Relaxed structures: Cu3GaN

Hydrostatic pressure was applied to Cu3GaN. The atoms and the lattice relaxed at each pressure.

Cu3GaN (Pm-3m), unstable to distortion according to a learned potential, relaxed in r2SCAN (our DFT code):
{"group": "Pm-3m", "cell": {"a": 3.938}, "sites": [["Cu", "3c", 0, 0.5, 0.5], ["Ga", "1a", 0, 0, 0], ["N", "1b", 0.5, 0.5, 0.5]]}

Cu3GaN (Pm-3m), unstable to distortion according to a learned potential, relaxed in PBE (our DFT code):
{"group": "Pm-3m", "cell": {"a": 3.985}, "sites": [["Cu", "3c", 0, 0.5, 0.5], ["Ga", "1a", 0, 0, 0], ["N", "1b", 0.5, 0.5, 0.5]]}

Cu3GaN (Pm-3m), at 2.5 GPa, relaxed in r2SCAN (our DFT code):
{"group": "Pm-3m", "cell": {"a": 3.915}, "sites": [["Cu", "3c", 0, 0.5, 0.5], ["Ga", "1a", 0, 0, 0], ["N", "1b", 0.5, 0.5, 0.5]]}

Cu3GaN (Pm-3m), at 2.5 GPa, relaxed in PBEsol (VASP):
{"group": "Pm-3m", "cell": {"a": 3.898}, "sites": [["Cu", "3c", 0, 0.5, 0.5], ["Ga", "1a", 0, 0, 0], ["N", "1b", 0.5, 0.5, 0.5]]}

Cu3GaN (Pm-3m), at 2.5 GPa, relaxed in PBE (our DFT code):
{"group": "Pm-3m", "cell": {"a": 3.959}, "sites": [["Cu", "3c", 0, 0.5, 0.5], ["Ga", "1a", 0, 0, 0], ["N", "1b", 0.5, 0.5, 0.5]]}

Cu3GaN (Pm-3m), at 5 GPa, relaxed in r2SCAN (our DFT code):
{"group": "Pm-3m", "cell": {"a": 3.893}, "sites": [["Cu", "3c", 0, 0.5, 0.5], ["Ga", "1a", 0, 0, 0], ["N", "1b", 0.5, 0.5, 0.5]]}

Cu3GaN (Pm-3m), at 5 GPa, relaxed in PBEsol (VASP):
{"group": "Pm-3m", "cell": {"a": 3.877}, "sites": [["Cu", "3c", 0, 0.5, 0.5], ["Ga", "1a", 0, 0, 0], ["N", "1b", 0.5, 0.5, 0.5]]}

Cu3GaN (Pm-3m), at 5 GPa, relaxed in PBE (our DFT code):
{"group": "Pm-3m", "cell": {"a": 3.934}, "sites": [["Cu", "3c", 0, 0.5, 0.5], ["Ga", "1a", 0, 0, 0], ["N", "1b", 0.5, 0.5, 0.5]]}

Cu3GaN (Pm-3m), at 7.5 GPa, relaxed in r2SCAN (our DFT code):
{"group": "Pm-3m", "cell": {"a": 3.873}, "sites": [["Cu", "3c", 0, 0.5, 0.5], ["Ga", "1a", 0, 0, 0], ["N", "1b", 0.5, 0.5, 0.5]]}

Cu3GaN (Pm-3m), at 7.5 GPa, relaxed in PBEsol (VASP):
{"group": "Pm-3m", "cell": {"a": 3.858}, "sites": [["Cu", "3c", 0, 0.5, 0.5], ["Ga", "1a", 0, 0, 0], ["N", "1b", 0.5, 0.5, 0.5]]}

Cu3GaN (Pm-3m), at 7.5 GPa, relaxed in PBE (our DFT code):
{"group": "Pm-3m", "cell": {"a": 3.912}, "sites": [["Cu", "3c", 0, 0.5, 0.5], ["Ga", "1a", 0, 0, 0], ["N", "1b", 0.5, 0.5, 0.5]]}

Cu3GaN (Pm-3m), at 10 GPa, relaxed in r2SCAN (our DFT code):
{"group": "Pm-3m", "cell": {"a": 3.855}, "sites": [["Cu", "3c", 0, 0.5, 0.5], ["Ga", "1a", 0, 0, 0], ["N", "1b", 0.5, 0.5, 0.5]]}

Cu3GaN (Pm-3m), at 10 GPa, relaxed in PBEsol (VASP):
{"group": "Pm-3m", "cell": {"a": 3.84}, "sites": [["Cu", "3c", 0, 0.5, 0.5], ["Ga", "1a", 0, 0, 0], ["N", "1b", 0.5, 0.5, 0.5]]}

Cu3GaN (Pm-3m), at 10 GPa, relaxed in PBE (our DFT code):
{"group": "Pm-3m", "cell": {"a": 3.892}, "sites": [["Cu", "3c", 0, 0.5, 0.5], ["Ga", "1a", 0, 0, 0], ["N", "1b", 0.5, 0.5, 0.5]]}
